Orthorhombic B5N3AsP from first principles

This crystal was modelled from B5N3P2 (Cm; itself made from BN by substitution) by replacing 50% of the P by As in an ordered pattern.

We optimised the atoms and lattice with plane-wave r2SCAN in our DFT code, keeping the symmetry. For comparison we relaxed it with the hybrid HSE06 (our DFT code).

Computing times, on virtual CPUs of a shared Intel Xeon server
Method | k-points | One run
r2SCAN (our DFT code) | 11×9×11 | 2.7 min on 2 CPUs
TPSS (VASP) | 11×9×11 | not given
HISS+SOC (our DFT code) | 10×9×10 | 13 min on 16 CPUs
HSE06 (our DFT code) | 10×9×10 | 3.5 min on 8 CPUs
One run is the wall time to compute the 10-atom cell from scratch, at fixed geometry with those k-points, plus any analysis of its bands, orbitals and charges, which differs between methods.

A machine-learned potential finds that this structure, once disturbed, distorts and gains at least 109 meV per atom. The formation energy's elemental references include orthorhombic P. HSE06 tends to make a metal's bands too wide and its moments too large, so a GGA is often nearer to measurement. The density of states is a broadened average over interpolated bands, and can be 20% or more from the value at the Fermi level itself. The k-mesh alone can make changes of about 3% in the density of states, so its trend here is hardly resolved.

The crystal is orthorhombic (Amm2). Its primitive cell in JSON:
{"lattice_angstrom": [[0.0, 2.6949, 0.0], [-0.1457, 0.0, 3.3396], [11.5563, -1.3475, 0.5043]], "species": ["B", "B", "B", "B", "B", "N", "N", "N", "As", "P"], "fractional": [[0.0008, 0.1322, 0.0017], [0.4087, 0.1322, 0.8175], [0.8168, 0.1322, 0.6336], [0.202, 0.6322, 0.404], [0.5939, 0.1322, 0.1879], [0.8776, 0.1322, 0.7552], [0.0619, 0.1322, 0.1238], [0.47, 0.1322, 0.94], [0.2543, 0.1322, 0.5085], [0.6464, 0.6322, 0.2928]]}

Property | Method and value
Formation energy (eV/atom) | r2SCAN gives −0.437, HSE06 gives −0.394
Volume per atom (Å³) | r2SCAN gives 10.42, HSE06 gives 10.53
Density of states within 0.4 eV of E_F (states/eV per atom) | r2SCAN gives 0.13, HSE06 gives 0.10

It has no band gap in r2SCAN. It has none in HISS+SOC or HSE06 either.

At 0 K, r2SCAN finds no imaginary vibration at the zone centre.